Relaxed structures: NiF2

In NiF2, one Ni atom in 8 was replaced by Li, Cr or Au. All runs used one cell of 24 atoms, in which the atoms and the lattice relaxed.

Li substituting for Ni in NiF2 (P42/mnm), 1 in 8, spin-polarized, not the ground state, relaxed in PBEsol (VASP):
{"group": "Immm", "cell": {"a": 6.468, "b": 6.518, "c": 12.191}, "sites": [["F", "4g", 0, 0.1941, 0], ["F", "4h", 0, 0.1966, 0.5], ["F", "8l", 0, 0.1963, 0.2477], ["F", "8m", 0.1947, 0.5, 0.3739], ["F", "8m", 0.2004, 0.5, 0.1258], ["Li", "2d", 0, 0.5, 0], ["Ni", "2b", 0, 0.5, 0.5], ["Ni", "4i", 0, 0, 0.1214], ["Ni", "4i", 0, 0, 0.3731], ["Ni", "4j", 0, 0.5, 0.2453]]}

Cr substituting for Ni in NiF2 (P42/mnm), 1 in 8, spin-polarized, not the ground state, relaxed in PBEsol (VASP):
{"group": "Immm", "cell": {"a": 6.541, "b": 6.582, "c": 12.335}, "sites": [["Cr", "2d", 0, 0.5, 0], ["F", "4e", 0.1961, 0, 0], ["F", "4f", 0.2053, 0, 0.5], ["F", "8l", 0, 0.3016, 0.3757], ["F", "8l", 0, 0.3095, 0.1186], ["F", "8m", 0.1965, 0, 0.2483], ["Ni", "2b", 0, 0.5, 0.5], ["Ni", "4i", 0, 0, 0.124], ["Ni", "4i", 0, 0, 0.3728], ["Ni", "4j", 0, 0.5, 0.253]]}

Au substituting for Ni in NiF2 (P42/mnm), 1 in 8, spin-polarized, not the ground state, relaxed in PBEsol (VASP):
{"group": "Immm", "cell": {"a": 6.578, "b": 6.591, "c": 12.649}, "sites": [["Au", "2d", 0, 0.5, 0], ["F", "4e", 0.1925, 0, 0], ["F", "4f", 0.1832, 0, 0.5], ["F", "8l", 0, 0.295, 0.1441], ["F", "8l", 0, 0.3029, 0.3785], ["F", "8m", 0.1955, 0, 0.2507], ["Ni", "2b", 0, 0.5, 0.5], ["Ni", "4i", 0, 0, 0.1293], ["Ni", "4i", 0, 0, 0.3733], ["Ni", "4j", 0, 0.5, 0.258]]}
